Relaxed structures: Ni2SnBi

Hydrostatic pressure was applied to Ni2SnBi. The atoms and the lattice relaxed at each pressure.

Ni2SnBi (P-6m2), relaxed in r2SCAN:
{"group": "P-6m2", "cell": {"a": 4.02, "c": 15.474}, "sites": [["Bi", "1b", 0, 0, 0.5], ["Bi", "2h", "1/3", "2/3", 0.3245], ["Ni", "2i", "2/3", "1/3", 0.0805], ["Ni", "2i", "2/3", "1/3", 0.2413], ["Ni", "2i", "2/3", "1/3", 0.4124], ["Sn", "1c", "1/3", "2/3", 0], ["Sn", "2g", 0, 0, 0.1576]]}

Ni2SnBi (P-6m2), relaxed in PBEsol:
{"group": "P-6m2", "cell": {"a": 4.006, "c": 15.318}, "sites": [["Bi", "1b", 0, 0, 0.5], ["Bi", "2h", "1/3", "2/3", 0.3251], ["Ni", "2i", "2/3", "1/3", 0.0808], ["Ni", "2i", "2/3", "1/3", 0.2421], ["Ni", "2i", "2/3", "1/3", 0.4129], ["Sn", "1c", "1/3", "2/3", 0], ["Sn", "2g", 0, 0, 0.1584]]}

Ni2SnBi (P-6m2), at 4 GPa, relaxed in r2SCAN:
{"group": "P-6m2", "cell": {"a": 3.977, "c": 15.297}, "sites": [["Bi", "1b", 0, 0, 0.5], ["Bi", "2h", "1/3", "2/3", 0.3247], ["Ni", "2i", "2/3", "1/3", 0.0806], ["Ni", "2i", "2/3", "1/3", 0.2418], ["Ni", "2i", "2/3", "1/3", 0.4127], ["Sn", "1c", "1/3", "2/3", 0], ["Sn", "2g", 0, 0, 0.1579]]}

Ni2SnBi (P-6m2), at 4 GPa, relaxed in PBEsol:
{"group": "P-6m2", "cell": {"a": 3.964, "c": 15.157}, "sites": [["Bi", "1b", 0, 0, 0.5], ["Bi", "2h", "1/3", "2/3", 0.3253], ["Ni", "2i", "2/3", "1/3", 0.0809], ["Ni", "2i", "2/3", "1/3", 0.2425], ["Ni", "2i", "2/3", "1/3", 0.4131], ["Sn", "1c", "1/3", "2/3", 0], ["Sn", "2g", 0, 0, 0.1585]]}

Ni2SnBi (P-6m2), at 8 GPa, relaxed in r2SCAN:
{"group": "P-6m2", "cell": {"a": 3.94, "c": 15.152}, "sites": [["Bi", "1b", 0, 0, 0.5], ["Bi", "2h", "1/3", "2/3", 0.3249], ["Ni", "2i", "2/3", "1/3", 0.0807], ["Ni", "2i", "2/3", "1/3", 0.2421], ["Ni", "2i", "2/3", "1/3", 0.4129], ["Sn", "1c", "1/3", "2/3", 0], ["Sn", "2g", 0, 0, 0.1581]]}

Ni2SnBi (P-6m2), at 8 GPa, relaxed in PBEsol:
{"group": "P-6m2", "cell": {"a": 3.928, "c": 15.021}, "sites": [["Bi", "1b", 0, 0, 0.5], ["Bi", "2h", "1/3", "2/3", 0.3254], ["Ni", "2i", "2/3", "1/3", 0.0809], ["Ni", "2i", "2/3", "1/3", 0.2427], ["Ni", "2i", "2/3", "1/3", 0.4133], ["Sn", "1c", "1/3", "2/3", 0], ["Sn", "2g", 0, 0, 0.1587]]}

Ni2SnBi (P-6m2), at 16 GPa, relaxed in r2SCAN:
{"group": "P-6m2", "cell": {"a": 3.878, "c": 14.915}, "sites": [["Bi", "1b", 0, 0, 0.5], ["Bi", "2h", "1/3", "2/3", 0.3251], ["Ni", "2i", "2/3", "1/3", 0.0808], ["Ni", "2i", "2/3", "1/3", 0.2426], ["Ni", "2i", "2/3", "1/3", 0.4132], ["Sn", "1c", "1/3", "2/3", 0], ["Sn", "2g", 0, 0, 0.1584]]}

Ni2SnBi (P-6m2), at 16 GPa, relaxed in PBEsol:
{"group": "P-6m2", "cell": {"a": 3.866, "c": 14.798}, "sites": [["Bi", "1b", 0, 0, 0.5], ["Bi", "2h", "1/3", "2/3", 0.3256], ["Ni", "2i", "2/3", "1/3", 0.081], ["Ni", "2i", "2/3", "1/3", 0.2431], ["Ni", "2i", "2/3", "1/3", 0.4135], ["Sn", "1c", "1/3", "2/3", 0], ["Sn", "2g", 0, 0, 0.1589]]}
